Relaxed structures: Eu

In pure Eu, every Eu atom was replaced by Li or La. Each began in the structure of Eu, and the atoms and the lattice relaxed within its symmetry.

Eu (P63/mmc), spin-polarized, relaxed in PBEsol (our DFT code):
{"group": "P6_3/mmc", "cell": {"a": 3.8, "c": 6.093}, "sites": [["Eu", "2c", "1/3", "2/3", 0.25]]}

Eu (P63/mmc), spin-polarized, relaxed in PBEsol+U (VASP):
{"group": "P6_3/mmc", "cell": {"a": 3.974, "c": 6.42}, "sites": [["Eu", "2c", "1/3", "2/3", 0.25]]}

Eu (P63/mmc), spin-polarized, relaxed in r2SCAN (VASP):
{"group": "P6_3/mmc", "cell": {"a": 3.951, "c": 6.221}, "sites": [["Eu", "2c", "1/3", "2/3", 0.25]]}

Eu (P63/mmc), spin-polarized, relaxed in HSE12s (our DFT code):
{"group": "P6_3/mmc", "cell": {"a": 4.202, "c": 6.932}, "sites": [["Eu", "2c", "1/3", "2/3", 0.25]]}

Eu (P63/mmc), spin-polarized, relaxed in HSE06 (our DFT code):
{"group": "P6_3/mmc", "cell": {"a": 4.152, "c": 6.85}, "sites": [["Eu", "2c", "1/3", "2/3", 0.25]]}

Li (P63/mmc), relaxed in PBEsol (our DFT code):
{"group": "P6_3/mmc", "cell": {"a": 3.033, "c": 5.078}, "sites": [["Li", "2c", "1/3", "2/3", 0.25]]}

Li (P63/mmc), relaxed in r2SCAN (VASP):
{"group": "P6_3/mmc", "cell": {"a": 3.072, "c": 5.125}, "sites": [["Li", "2c", "1/3", "2/3", 0.25]]}

Li (P63/mmc), relaxed in HSE12s (our DFT code):
{"group": "P6_3/mmc", "cell": {"a": 3.052, "c": 5.178}, "sites": [["Li", "2c", "1/3", "2/3", 0.25]]}

Li (P63/mmc), relaxed in HSE06 (our DFT code):
{"group": "P6_3/mmc", "cell": {"a": 3.039, "c": 5.165}, "sites": [["Li", "2c", "1/3", "2/3", 0.25]]}

La (P63/mmc), relaxed in PBEsol (our DFT code):
{"group": "P6_3/mmc", "cell": {"a": 3.657, "c": 5.942}, "sites": [["La", "2c", "1/3", "2/3", 0.25]]}

La (P63/mmc), relaxed in PBEsol+U (VASP):
{"group": "P6_3/mmc", "cell": {"a": 3.658, "c": 5.951}, "sites": [["La", "2c", "1/3", "2/3", 0.25]]}

La (P63/mmc), relaxed in HSE12s (our DFT code):
{"group": "P6_3/mmc", "cell": {"a": 3.896, "c": 6.099}, "sites": [["La", "2c", "1/3", "2/3", 0.25]]}

La (P63/mmc), relaxed in HSE06 (our DFT code):
{"group": "P6_3/mmc", "cell": {"a": 3.884, "c": 6.03}, "sites": [["La", "2c", "1/3", "2/3", 0.25]]}
